Relaxed structures: CsRbCl8

Biaxial strain was applied to CsRbCl8 in the (100) plane. Positive strain is tensile. Indices refer to the conventional cell of the ordered crystal (Pc). The atoms and the rest of the lattice relaxed, so that the only stress is the imposed one.

CsRbCl8 (Pc), -1.5% biaxial strain in the (100) plane, relaxed in PBE (GPAW) (doubtful):
{"group": "Pc", "cell": {"a": 9.577, "b": 7.46, "c": 10.181, "beta": 111.45}, "sites": [["Cl", "2a", 0.047, 0.0809, 0.3638], ["Cl", "2a", 0.147, 0.4473, 0.1083], ["Cl", "2a", 0.3413, 0.2932, 0.0603], ["Cl", "2a", 0.4497, 0.3768, 0.5109], ["Cl", "2a", 0.5344, 0.1229, 0.482], ["Cl", "2a", 0.6496, 0.211, 0.9266], ["Cl", "2a", 0.8563, 0.0693, 0.894], ["Cl", "2a", 0.9713, 0.3932, 0.6537], ["Cs", "2a", 0.7361, 0.3746, 0.289], ["Rb", "2a", 0.2673, 0.119, 0.7113]]}

CsRbCl8 (Pc), -0.75% biaxial strain in the (100) plane, relaxed in PBE (GPAW) (doubtful):
{"group": "Pc", "cell": {"a": 9.491, "b": 7.517, "c": 10.258, "beta": 111.77}, "sites": [["Cl", "2a", 0.0481, 0.0822, 0.3635], ["Cl", "2a", 0.1467, 0.4494, 0.1079], ["Cl", "2a", 0.3409, 0.2958, 0.0591], ["Cl", "2a", 0.4501, 0.3757, 0.5104], ["Cl", "2a", 0.5343, 0.1231, 0.4823], ["Cl", "2a", 0.6496, 0.2098, 0.9278], ["Cl", "2a", 0.8564, 0.0678, 0.8943], ["Cl", "2a", 0.9703, 0.3914, 0.6541], ["Cs", "2a", 0.7368, 0.3763, 0.2906], ["Rb", "2a", 0.2668, 0.1174, 0.71]]}

CsRbCl8 (Pc), +0.75% biaxial strain in the (100) plane, relaxed in PBE (GPAW) (doubtful):
{"group": "Pc", "cell": {"a": 9.339, "b": 7.63, "c": 10.413, "beta": 112.42}, "sites": [["Cl", "2a", 0.0506, 0.0831, 0.3637], ["Cl", "2a", 0.1459, 0.4544, 0.1073], ["Cl", "2a", 0.3403, 0.3027, 0.0563], ["Cl", "2a", 0.4504, 0.3749, 0.5098], ["Cl", "2a", 0.5338, 0.1246, 0.4828], ["Cl", "2a", 0.6494, 0.2089, 0.9291], ["Cl", "2a", 0.8562, 0.0668, 0.8948], ["Cl", "2a", 0.9686, 0.3881, 0.6551], ["Cs", "2a", 0.7389, 0.3782, 0.2936], ["Rb", "2a", 0.2658, 0.1134, 0.7076]]}

CsRbCl8 (Pc), +1.5% biaxial strain in the (100) plane, relaxed in PBE (GPAW) (doubtful):
{"group": "Pc", "cell": {"a": 9.254, "b": 7.687, "c": 10.491, "beta": 112.75}, "sites": [["Cl", "2a", 0.0525, 0.0844, 0.3637], ["Cl", "2a", 0.1443, 0.4583, 0.1065], ["Cl", "2a", 0.3388, 0.3076, 0.0538], ["Cl", "2a", 0.4503, 0.3737, 0.5094], ["Cl", "2a", 0.5339, 0.1247, 0.4836], ["Cl", "2a", 0.6507, 0.2094, 0.9303], ["Cl", "2a", 0.8571, 0.0664, 0.8953], ["Cl", "2a", 0.9671, 0.3853, 0.6559], ["Cs", "2a", 0.7394, 0.3788, 0.2951], ["Rb", "2a", 0.2658, 0.1109, 0.7064]]}

CsRbCl8 (Pc), +1.5% biaxial strain in the (100) plane, other dimensions held, relaxed in PBE (GPAW) (doubtful):
{"group": "Pc", "cell": {"a": 9.423, "b": 7.687, "c": 10.491, "beta": 112.38}, "sites": [["Cl", "2a", 0.052, 0.0774, 0.3711], ["Cl", "2a", 0.1465, 0.4566, 0.1051], ["Cl", "2a", 0.3424, 0.311, 0.055], ["Cl", "2a", 0.4508, 0.3735, 0.5098], ["Cl", "2a", 0.5329, 0.1254, 0.4815], ["Cl", "2a", 0.6484, 0.2134, 0.9252], ["Cl", "2a", 0.8547, 0.0718, 0.8966], ["Cl", "2a", 0.968, 0.3923, 0.652], ["Cs", "2a", 0.7407, 0.3724, 0.2909], ["Rb", "2a", 0.2637, 0.116, 0.7128]]}
